Crystal record: InSnSb (P63mc)

The starting structure is a calculated one from the Alexandria database (agm002088925).

We optimised the atoms and lattice with plane-wave PBEsol, keeping the symmetry. We then ran the hybrid HISS on the result. For comparison we relaxed it with the machine-learned potential PET-MAD-S 1.6 and r2SCAN.

Computing times, on virtual CPUs of a shared Intel Xeon server
Method | k-points | One run
PBEsol | 10×10×4 | 53 s on 1 CPU
r2SCAN | 10×10×4 | 53 s on 1 CPU
HSE06 | 10×10×4 | 1.8 min on 8 CPUs
HISS | 10×10×4 | 85 s on 8 CPUs
PET-MAD-S 1.6 | n/a | under 1 s on 1 CPU
One run is the wall time to compute the 6-atom cell from scratch, at fixed geometry with those k-points, plus any analysis of its bands, orbitals and charges, which differs between methods.

PBEsol: This metal's shear constants change too much with the k-mesh or smearing to give. HISS tends to make a metal's bands too wide and its moments too large, so a GGA is often nearer to measurement. HISS is a doubly range-separated hybrid on PBE, with exact exchange only at middle range. The density of states is a broadened average over interpolated bands, and can be 20% or more from the value at the Fermi level itself.

The crystal is hexagonal (P63mc). Its primitive cell in POSCAR format:
InSnSb
1.0
4.2421 0 0
-2.1211 3.6738 0
0 0 11.0943
In Sn Sb
2 2 2
Direct
0.3333 0.6667 0.9991
0.6667 0.3333 0.4991
0.3333 0.6667 0.3212
0.6667 0.3333 0.8212
0 0 0.1667
0 0 0.6667

At 0 K, PBEsol finds no imaginary vibration at the zone centre.

Formation energy (eV/atom): PBEsol gives −0.008, PET-MAD-S 1.6 gives 0.015, r2SCAN gives 0.000
Volume per atom (Å³): PBEsol gives 28.82, PET-MAD-S 1.6 gives 30.39, r2SCAN gives 29.93
Bulk modulus (GPa): PBEsol gives 39, PET-MAD-S 1.6 gives 30, r2SCAN gives 34
Density of states at E_F (states/eV per atom): PBEsol gives 0.42, r2SCAN gives 0.38, HISS gives 0.34
Highest phonon at Γ (cm⁻¹): PBEsol gives 133, PET-MAD-S 1.6 gives 139, r2SCAN gives 136

It has no band gap in PBEsol. It has none in HSE06 or HISS either.